Relaxed structures: HfPtSe3Te

In HfPtSe3Te, one Hf atom in 4 was replaced by Ti, Y or Zr. All runs used one cell of 24 atoms, in which the atoms and the lattice relaxed.

Ti substituting for Hf in HfPtSe3Te (P3m1), 1 in 4, relaxed in PBE+D3(BJ) (VASP):
{"group": "P3m1", "cell": {"a": 7.553, "c": 11.25}, "sites": [["Hf", "3d", 0.5001, 0.0001, 0.5054], ["Pt", "1a", 0, 0, 0.9912], ["Pt", "3d", 0, 0.5, 0.9909], ["Se", "1b", "1/3", "2/3", 0.3659], ["Se", "1b", "1/3", "2/3", 0.8734], ["Se", "1c", "2/3", "1/3", 0.6436], ["Se", "3d", 0.1625, 0.325, 0.6399], ["Se", "3d", 0.3261, 0.163, 0.3689], ["Se", "3d", 0.3328, 0.1664, 0.8739], ["Te", "1c", "2/3", "1/3", 0.1211], ["Te", "3d", 0.1666, 0.3332, 0.1207], ["Ti", "1a", 0, 0, 0.5051]]}

Y substituting for Hf in HfPtSe3Te (P3m1), 1 in 4, relaxed in PBE+D3(BJ) (VASP):
{"group": "P3m1", "cell": {"a": 7.697, "c": 11.107}, "sites": [["Hf", "3d", 0.0002, 0.5001, 0.5045], ["Pt", "1a", 0, 0, 0.9919], ["Pt", "3d", 0.5, 0.0001, 0.9921], ["Se", "1b", "1/3", "2/3", 0.3643], ["Se", "1b", "1/3", "2/3", 0.8769], ["Se", "1c", "2/3", "1/3", 0.6422], ["Se", "3d", 0.1755, 0.351, 0.6441], ["Se", "3d", 0.3337, 0.1668, 0.8769], ["Se", "3d", 0.3488, 0.1744, 0.3629], ["Te", "1c", "2/3", "1/3", 0.1196], ["Te", "3d", 0.1667, 0.3334, 0.1192], ["Y", "1a", 0, 0, 0.5057]]}

Zr substituting for Hf in HfPtSe3Te (P3m1), 1 in 4, relaxed in PBE+D3(BJ) (VASP):
{"group": "P3m1", "cell": {"a": 7.591, "c": 11.352}, "sites": [["Hf", "3d", 0.5, 0.0001, 0.5053], ["Pt", "1a", 0, 0, 0.9912], ["Pt", "3d", 0.5, 0, 0.9912], ["Se", "1b", "1/3", "2/3", 0.3675], ["Se", "1b", "1/3", "2/3", 0.8757], ["Se", "1c", "2/3", "1/3", 0.6415], ["Se", "3d", 0.1682, 0.3363, 0.6425], ["Se", "3d", 0.3333, 0.1667, 0.8758], ["Se", "3d", 0.3361, 0.1681, 0.3665], ["Te", "1c", "2/3", "1/3", 0.1188], ["Te", "3d", 0.1667, 0.3333, 0.1187], ["Zr", "1a", 0, 0, 0.5054]]}
